Crystal record: Sn5Se2Te3 (Immm)

This crystal was modelled from Pb5Se2Te3 (Immm; itself made from PbTe by substitution) by replacing Pb by Sn.

Method
Structure relaxed by r2SCAN in the program VASP. Relaxed separately: PBEsol (VASP) and the machine-learned potential PET-OMat-S.

Computing times, on virtual CPUs of a shared Intel Xeon server
Method | k-points | One run
r2SCAN (VASP) | 7×7×7 | not given
r2SCAN (GPAW) | 7×7×7 | 37 min on 8 CPUs
PBEsol (VASP) | 7×7×7 | not given
HSE06 (VASP) | 4×4×4 | not given
PET-OMat-S | n/a | under 1 s on 1 CPU
One run is the wall time to compute the 10-atom cell from scratch, at fixed geometry with those k-points, plus any analysis of its bands, orbitals and charges, which differs between methods.

Properties
Method | Formation energy (eV/atom) | Volume per atom (Å³)
r2SCAN | −0.308 | 30.30
PBEsol | −0.340 | 29.17
PET-OMat-S | −0.344 | 30.79

It has no band gap in r2SCAN.

Stability
At 0 K, PET-OMat-S finds it unstable, with imaginary vibration at the zone centre (down to 58i cm⁻¹).

Structure
data_Sn5Se2Te3
_symmetry_space_group_name_H-M 'Immm'
_symmetry_Int_Tables_number 71
_cell_length_a 4.402
_cell_length_b 6.257
_cell_length_c 22
_cell_angle_alpha 90
_cell_angle_beta 90
_cell_angle_gamma 90
loop_
_atom_site_label
_atom_site_fract_x
_atom_site_fract_y
_atom_site_fract_z
Se1 0 0 0.3
Te1 0 0 0.1032
Te2 0 0 0.5
Sn1 0 0.5 0.1051
Sn2 0.5 0 0.2066
Sn3 0.5 0 0